Relaxed structures: Be2SnGeP4

Biaxial strain was applied to Be2SnGeP4 in the (001) plane. Positive strain is tensile. The atoms and the rest of the lattice relaxed, so that the only stress is the imposed one.

Be2SnGeP4 (I-4), relaxed in r2SCAN:
{"group": "I-4", "cell": {"a": 5.297, "c": 10.646}, "sites": [["Be", "2a", 0, 0, 0], ["Be", "2d", 0, 0.5, 0.75], ["Ge", "2c", 0, 0.5, 0.25], ["P", "8g", 0.212, 0.235, 0.8698], ["Sn", "2b", 0, 0, 0.5]]}

Be2SnGeP4 (I-4), -0.5% biaxial strain in the (001) plane, relaxed in HSE06:
{"group": "I-4", "cell": {"a": 5.258, "c": 10.659}, "sites": [["Be", "2a", 0, 0, 0], ["Be", "2d", 0, 0.5, 0.75], ["Ge", "2c", 0, 0.5, 0.25], ["P", "8g", 0.2111, 0.2354, 0.8699], ["Sn", "2b", 0, 0, 0.5]]}

Be2SnGeP4 (I-4), -0.5% biaxial strain in the (001) plane, relaxed in PBEsol:
{"group": "I-4", "cell": {"a": 5.241, "c": 10.64}, "sites": [["Be", "2a", 0, 0, 0], ["Be", "2d", 0, 0.5, 0.75], ["Ge", "2c", 0, 0.5, 0.25], ["P", "8g", 0.2078, 0.235, 0.8697], ["Sn", "2b", 0, 0, 0.5]]}

Be2SnGeP4 (I-4), -0.5% biaxial strain in the (001) plane, relaxed in r2SCAN:
{"group": "I-4", "cell": {"a": 5.271, "c": 10.684}, "sites": [["Be", "2a", 0, 0, 0], ["Be", "2d", 0, 0.5, 0.75], ["Ge", "2c", 0, 0.5, 0.25], ["P", "8g", 0.2115, 0.2351, 0.8698], ["Sn", "2b", 0, 0, 0.5]]}

Be2SnGeP4 (I-4), -1% biaxial strain in the (001) plane, relaxed in HSE06:
{"group": "I-4", "cell": {"a": 5.231, "c": 10.697}, "sites": [["Be", "2a", 0, 0, 0], ["Be", "2d", 0, 0.5, 0.75], ["Ge", "2c", 0, 0.5, 0.25], ["P", "8g", 0.2105, 0.2355, 0.8699], ["Sn", "2b", 0, 0, 0.5]]}

Be2SnGeP4 (I-4), -1% biaxial strain in the (001) plane, relaxed in PBEsol:
{"group": "I-4", "cell": {"a": 5.215, "c": 10.681}, "sites": [["Be", "2a", 0, 0, 0], ["Be", "2d", 0, 0.5, 0.75], ["Ge", "2c", 0, 0.5, 0.25], ["P", "8g", 0.2072, 0.235, 0.8697], ["Sn", "2b", 0, 0, 0.5]]}

Be2SnGeP4 (I-4), -1% biaxial strain in the (001) plane, relaxed in r2SCAN:
{"group": "I-4", "cell": {"a": 5.244, "c": 10.722}, "sites": [["Be", "2a", 0, 0, 0], ["Be", "2d", 0, 0.5, 0.75], ["Ge", "2c", 0, 0.5, 0.25], ["P", "8g", 0.2109, 0.2351, 0.8698], ["Sn", "2b", 0, 0, 0.5]]}

Be2SnGeP4 (I-4), -1.5% biaxial strain in the (001) plane, relaxed in HSE06:
{"group": "I-4", "cell": {"a": 5.205, "c": 10.735}, "sites": [["Be", "2a", 0, 0, 0], ["Be", "2d", 0, 0.5, 0.75], ["Ge", "2c", 0, 0.5, 0.25], ["P", "8g", 0.2099, 0.2355, 0.8699], ["Sn", "2b", 0, 0, 0.5]]}

Be2SnGeP4 (I-4), -1.5% biaxial strain in the (001) plane, relaxed in PBEsol:
{"group": "I-4", "cell": {"a": 5.188, "c": 10.722}, "sites": [["Be", "2a", 0, 0, 0], ["Be", "2d", 0, 0.5, 0.75], ["Ge", "2c", 0, 0.5, 0.25], ["P", "8g", 0.2066, 0.235, 0.8697], ["Sn", "2b", 0, 0, 0.5]]}

Be2SnGeP4 (I-4), -1.5% biaxial strain in the (001) plane, relaxed in r2SCAN:
{"group": "I-4", "cell": {"a": 5.218, "c": 10.76}, "sites": [["Be", "2a", 0, 0, 0], ["Be", "2d", 0, 0.5, 0.75], ["Ge", "2c", 0, 0.5, 0.25], ["P", "8g", 0.2103, 0.2351, 0.8697], ["Sn", "2b", 0, 0, 0.5]]}

Be2SnGeP4 (I-4), -1.5% biaxial strain in the (001) plane, other dimensions held, relaxed in HSE06:
{"group": "I-4", "cell": {"a": 5.205, "c": 10.621}, "sites": [["Be", "2a", 0, 0, 0], ["Be", "2d", 0, 0.5, 0.75], ["Ge", "2c", 0, 0.5, 0.25], ["P", "8g", 0.2095, 0.2354, 0.8698], ["Sn", "2b", 0, 0, 0.5]]}

Be2SnGeP4 (I-4), -1.5% biaxial strain in the (001) plane, other dimensions held, relaxed in PBEsol:
{"group": "I-4", "cell": {"a": 5.188, "c": 10.599}, "sites": [["Be", "2a", 0, 0, 0], ["Be", "2d", 0, 0.5, 0.75], ["Ge", "2c", 0, 0.5, 0.25], ["P", "8g", 0.2062, 0.2349, 0.8696], ["Sn", "2b", 0, 0, 0.5]]}

Be2SnGeP4 (I-4), -1.5% biaxial strain in the (001) plane, other dimensions held, relaxed in r2SCAN:
{"group": "I-4", "cell": {"a": 5.218, "c": 10.646}, "sites": [["Be", "2a", 0, 0, 0], ["Be", "2d", 0, 0.5, 0.75], ["Ge", "2c", 0, 0.5, 0.25], ["P", "8g", 0.21, 0.235, 0.8697], ["Sn", "2b", 0, 0, 0.5]]}
